Relaxed structures: Sr3Al2O6

Films of Sr3Al2O6 with (101) faces were cut to different thicknesses. Each has the bulk's composition, and bare surfaces. Indices refer to the conventional cell of the ordered crystal (I4/mmm). The in-plane lattice was held at the bulk's, and all atoms relaxed.

Sr3Al2O6 (I4/mmm), relaxed in r2SCAN+D4:
{"group": "I4/mmm", "cell": {"a": 3.742, "c": 20.113}, "sites": [["Al", "4e", 0, 0, 0.396], ["O", "4e", 0, 0, 0.3069], ["O", "8g", 0, 0.5, 0.0857], ["Sr", "2a", 0, 0, 0], ["Sr", "4e", 0, 0, 0.1827]]}

The (101) surface of Sr3Al2O6 (I4/mmm), 3.7 Å film, relaxed in HSE06:
11
Lattice="3.7443 0 0 -1.8721 10.2526 0 0 0 16.0501" pbc="T T F"
O 0 1.391 6.406
Al 1.872 1.761 6.78
O 1.872 3.477 7.162
Sr 1.872 5.869 7.387
O 0 7.859 7.648
Sr 1.872 9.56 8.025
O 1.872 1.009 8.402
Sr 0 2.999 8.663
O 0 5.391 8.888
Al 0 7.107 9.27
O 1.872 7.477 9.644

The (101) surface of Sr3Al2O6 (I4/mmm), 3.7 Å film, relaxed in PBEsol:
11
Lattice="3.7431 0 0 -1.8715 10.1855 0 0 0 16.0501" pbc="T T F"
O 0 1.377 6.409
Al 1.872 1.741 6.77
O 1.872 3.466 7.165
Sr 1.872 5.839 7.397
O 0 7.818 7.645
Sr 1.872 9.498 8.025
O 1.872 0.992 8.405
Sr 0 2.971 8.653
O 0 5.344 8.885
Al 0 7.069 9.28
O 1.872 7.433 9.641

The (101) surface of Sr3Al2O6 (I4/mmm), 3.7 Å film, relaxed in r2SCAN:
11
Lattice="3.75 0 0 -1.875 10.2588 0 0 0 16.0501" pbc="T T F"
O 0 1.395 6.409
Al 1.875 1.761 6.776
O 1.875 3.479 7.161
Sr 1.875 5.875 7.376
O 0 7.863 7.648
Sr 1.875 9.566 8.025
O 1.875 1.01 8.403
Sr 0 2.999 8.674
O 0 5.394 8.89
Al 0 7.112 9.274
O 1.875 7.478 9.641

The (101) surface of Sr3Al2O6 (I4/mmm), 3.7 Å film, relaxed in r2SCAN+D4:
11
Lattice="3.742 0 0 -1.871 10.2289 0 0 0 16.0501" pbc="T T F"
O 0 1.386 6.405
Al 1.871 1.755 6.772
O 1.871 3.472 7.157
Sr 1.871 5.86 7.373
O 0 7.838 7.648
Sr 1.871 9.538 8.025
O 1.871 1.009 8.403
Sr 0 2.988 8.677
O 0 5.376 8.893
Al 0 7.093 9.278
O 1.871 7.462 9.645

The (101) surface of Sr3Al2O6 (I4/mmm), 7.4 Å film, relaxed in HSE06:
22
Lattice="3.7443 0 0 -1.8721 10.2526 0 0 0 19.7296" pbc="T T F"
O 0 1.448 6.35
Al 1.872 1.853 6.721
O 1.872 3.548 7.145
Sr 1.872 5.964 7.483
O 0 7.779 7.72
Sr 1.872 9.55 7.89
O 1.872 0.962 8.302
Sr 0 2.984 8.703
O 0 5.429 9.173
Al 0 7.208 9.506
O 1.872 7.579 9.607
O 0 0.597 10.122
Al 1.872 0.968 10.224
O 1.872 2.746 10.557
Sr 1.872 5.192 11.026
O 0 7.213 11.427
Sr 1.872 8.878 11.84
O 1.872 0.397 12.01
Sr 0 2.212 12.246
O 0 4.628 12.584
Al 0 6.323 13.009
O 1.872 6.728 13.38

The (101) surface of Sr3Al2O6 (I4/mmm), 7.4 Å film, relaxed in PBEsol:
22
Lattice="3.7431 0 0 -1.8715 10.1855 0 0 0 19.7296" pbc="T T F"
O 0 1.446 6.354
Al 1.872 1.847 6.711
O 1.872 3.545 7.16
Sr 1.872 5.931 7.498
O 0 7.739 7.717
Sr 1.872 9.491 7.89
O 1.872 0.95 8.298
Sr 0 2.963 8.706
O 0 5.388 9.176
Al 0 7.178 9.511
O 1.872 7.542 9.612
O 0 0.58 10.117
Al 1.872 0.945 10.218
O 1.872 2.734 10.554
Sr 1.872 5.159 11.024
O 0 7.172 11.431
Sr 1.872 8.816 11.84
O 1.872 0.383 12.012
Sr 0 2.191 12.232
O 0 4.577 12.57
Al 0 6.276 13.019
O 1.872 6.676 13.376

The (101) surface of Sr3Al2O6 (I4/mmm), 7.4 Å film, relaxed in r2SCAN:
22
Lattice="3.75 0 0 -1.875 10.2588 0 0 0 19.7296" pbc="T T F"
O 0 1.455 6.35
Al 1.875 1.855 6.713
O 1.875 3.553 7.141
Sr 1.875 5.969 7.473
O 0 7.791 7.72
Sr 1.875 9.558 7.886
O 1.875 0.971 8.301
Sr 0 2.987 8.707
O 0 5.437 9.17
Al 0 7.219 9.508
O 1.875 7.584 9.608
O 0 0.596 10.121
Al 1.875 0.962 10.221
O 1.875 2.744 10.559
Sr 1.875 5.194 11.023
O 0 7.21 11.429
Sr 1.875 8.882 11.844
O 1.875 0.389 12.01
Sr 0 2.212 12.257
O 0 4.628 12.589
Al 0 6.325 13.016
O 1.875 6.725 13.379

The (101) surface of Sr3Al2O6 (I4/mmm), 7.4 Å film, relaxed in r2SCAN+D4:
22
Lattice="3.742 0 0 -1.871 10.2289 0 0 0 19.7296" pbc="T T F"
O 0 1.449 6.349
Al 1.871 1.85 6.713
O 1.871 3.546 7.142
Sr 1.871 5.953 7.472
O 0 7.769 7.719
Sr 1.871 9.529 7.885
O 1.871 0.968 8.302
Sr 0 2.978 8.709
O 0 5.42 9.172
Al 0 7.201 9.509
O 1.871 7.568 9.609
O 0 0.589 10.121
Al 1.871 0.956 10.221
O 1.871 2.737 10.557
Sr 1.871 5.179 11.02
O 0 7.188 11.428
Sr 1.871 8.857 11.845
O 1.871 0.388 12.011
Sr 0 2.204 12.258
O 0 4.611 12.587
Al 0 6.307 13.016
O 1.871 6.708 13.38

The (101) surface of Sr3Al2O6 (I4/mmm), 11.0 Å film, relaxed in HSE06:
33
Lattice="3.7443 0 0 -1.8721 10.2526 0 0 0 23.409" pbc="T T F"
O 0 1.435 6.359
Al 1.872 1.848 6.734
O 1.872 3.539 7.157
Sr 1.872 5.945 7.474
O 0 7.758 7.7
Sr 1.872 9.543 7.871
O 1.872 0.953 8.313
Sr 0 2.987 8.736
O 0 5.404 9.194
Al 0 7.181 9.488
O 1.872 7.529 9.555
O 0 0.613 10.122
Al 1.872 0.993 10.223
O 1.872 2.756 10.587
Sr 1.872 5.274 11.069
O 0 7.184 11.41
Sr 1.872 8.868 11.704
O 1.872 0.3 11.999
Sr 0 2.209 12.34
O 0 4.727 12.822
Al 0 6.491 13.186
O 1.872 6.871 13.287
Al 1.872 0.302 13.921
O 1.872 10.207 13.854
O 1.872 2.079 14.215
Sr 1.872 4.496 14.673
O 0 6.53 15.096
Sr 1.872 8.193 15.538
O 0 9.978 15.709
Sr 0 1.538 15.935
O 0 3.944 16.252
Al 0 5.636 16.675
O 1.872 6.048 17.05

The (101) surface of Sr3Al2O6 (I4/mmm), 11.0 Å film, relaxed in PBEsol:
33
Lattice="3.7431 0 0 -1.8715 10.1855 0 0 0 23.409" pbc="T T F"
O 0 1.436 6.364
Al 1.872 1.844 6.725
O 1.872 3.539 7.172
Sr 1.872 5.917 7.488
O 0 7.721 7.696
Sr 1.872 9.488 7.875
O 1.872 0.946 8.311
Sr 0 2.968 8.739
O 0 5.365 9.198
Al 0 7.152 9.491
O 1.872 7.492 9.557
O 0 0.605 10.118
Al 1.872 0.98 10.221
O 1.872 2.752 10.591
Sr 1.872 5.236 11.069
O 0 7.142 11.413
Sr 1.872 8.81 11.704
O 1.872 0.292 11.996
Sr 0 2.198 12.34
O 0 4.682 12.818
Al 0 6.454 13.188
O 1.872 6.829 13.291
Al 1.872 0.282 13.918
O 1.872 10.127 13.852
O 1.872 2.069 14.211
Sr 1.872 4.466 14.67
O 0 6.488 15.098
Sr 1.872 8.132 15.534
O 0 9.899 15.713
Sr 0 1.518 15.921
O 0 3.895 16.237
Al 0 5.59 16.684
O 1.872 5.999 17.045

The (101) surface of Sr3Al2O6 (I4/mmm), 11.0 Å film, relaxed in r2SCAN:
33
Lattice="3.75 0 0 -1.875 10.2588 0 0 0 23.409" pbc="T T F"
O 0 1.443 6.357
Al 1.875 1.851 6.724
O 1.875 3.545 7.149
Sr 1.875 5.951 7.461
O 0 7.773 7.697
Sr 1.875 9.552 7.866
O 1.875 0.964 8.309
Sr 0 2.991 8.734
O 0 5.412 9.188
Al 0 7.193 9.487
O 1.875 7.534 9.552
O 0 0.615 10.119
Al 1.875 0.99 10.22
O 1.875 2.758 10.587
Sr 1.875 5.273 11.064
O 0 7.186 11.41
Sr 1.875 8.873 11.704
O 1.875 0.302 11.999
Sr 0 2.215 12.345
O 0 4.73 12.822
Al 0 6.498 13.189
O 1.875 6.873 13.29
Al 1.875 0.295 13.922
O 1.875 10.213 13.857
O 1.875 2.076 14.221
Sr 1.875 4.497 14.675
O 0 6.524 15.1
Sr 1.875 8.195 15.543
O 0 9.974 15.712
Sr 0 1.537 15.948
O 0 3.943 16.26
Al 0 5.637 16.685
O 1.875 6.045 17.052

The (101) surface of Sr3Al2O6 (I4/mmm), 11.0 Å film, relaxed in r2SCAN+D4:
33
Lattice="3.742 0 0 -1.871 10.2289 0 0 0 23.409" pbc="T T F"
O 0 1.437 6.359
Al 1.871 1.846 6.727
O 1.871 3.538 7.153
Sr 1.871 5.936 7.464
O 0 7.751 7.7
Sr 1.871 9.523 7.869
O 1.871 0.962 8.313
Sr 0 2.982 8.74
O 0 5.396 9.194
Al 0 7.175 9.49
O 1.871 7.517 9.555
O 0 0.611 10.12
Al 1.871 0.985 10.222
O 1.871 2.752 10.589
Sr 1.871 5.256 11.065
O 0 7.166 11.41
Sr 1.871 8.847 11.704
O 1.871 0.3 11.999
Sr 0 2.21 12.344
O 0 4.714 12.82
Al 0 6.481 13.187
O 1.871 6.855 13.289
Al 1.871 0.291 13.919
O 1.871 10.178 13.854
O 1.871 2.07 14.215
Sr 1.871 4.484 14.669
O 0 6.504 15.096
Sr 1.871 8.172 15.54
O 0 9.944 15.709
Sr 0 1.53 15.945
O 0 3.928 16.256
Al 0 5.62 16.682
O 1.871 6.029 17.05
